Relaxed structures: ScYN2

Films of ScYN2 with (110) faces were cut to different thicknesses. Each has the bulk's composition, and bare surfaces. Indices refer to the conventional cell of the ordered crystal (P4/mmm). On the cubic axes of the simpler crystal in which Y and Sc aren't told apart, (110) is of the type {100}. The in-plane lattice was held at the bulk's, and all atoms relaxed.

The (110) surface of ScYN2 (P4/mmm), 14.1 Å film, relaxed in PBEsol (Quantum ESPRESSO):
24
Lattice="4.672 0 0 0 4.6866 0 0 0 24.722" pbc="T T F"
Y 2.336 0 6.451
N 2.336 2.343 6.515
N 0 0 6.692
Sc 0 2.343 6.7
Sc 0 0 8.824
N 2.336 0 8.809
N 0 2.343 8.821
Y 2.336 2.343 8.854
N 0 0 11.243
Y 2.336 0 11.172
Sc 0 2.343 11.235
N 2.336 2.343 11.185
Sc 0 0 13.487
N 2.336 0 13.537
N 0 2.343 13.479
Y 2.336 2.343 13.55
N 0 0 15.901
Y 2.336 0 15.868
Sc 0 2.343 15.898
N 2.336 2.343 15.913
Sc 0 0 18.022
N 0 2.343 18.03
N 2.336 0 18.207
Y 2.336 2.343 18.271
